Relaxed structures: PbCdTe2

Films of PbCdTe2 with (11-20) faces were cut to different thicknesses. Each has the bulk's composition, and bare surfaces. Indices refer to the conventional cell of the ordered crystal (R-3m). On the cubic axes of the simpler crystal in which Cd and Pb aren't told apart, (11-20) is of the type {110}. The in-plane lattice was held at the bulk's, and all atoms relaxed.

The (11-20) surface of PbCdTe2 (R-3m), 6.6 Å film, relaxed in PBEsol (VASP):
12
Lattice="7.5958 -0.0007 0 -2.5561 7.1921 0 0 0 17.4063" pbc="T T F"
Pb -1.278 3.596 6.419
Te 1.635 1.75 6.518
Te 3.405 5.441 6.518
Cd 3.798 0 6.865
Pb 0 0 8.703
Te 5.157 2.023 8.703
Cd 2.52 3.596 8.703
Te -0.118 5.169 8.703
Cd 3.798 0 10.541
Te 1.635 1.75 10.888
Te 3.405 5.441 10.888
Pb -1.278 3.596 10.988
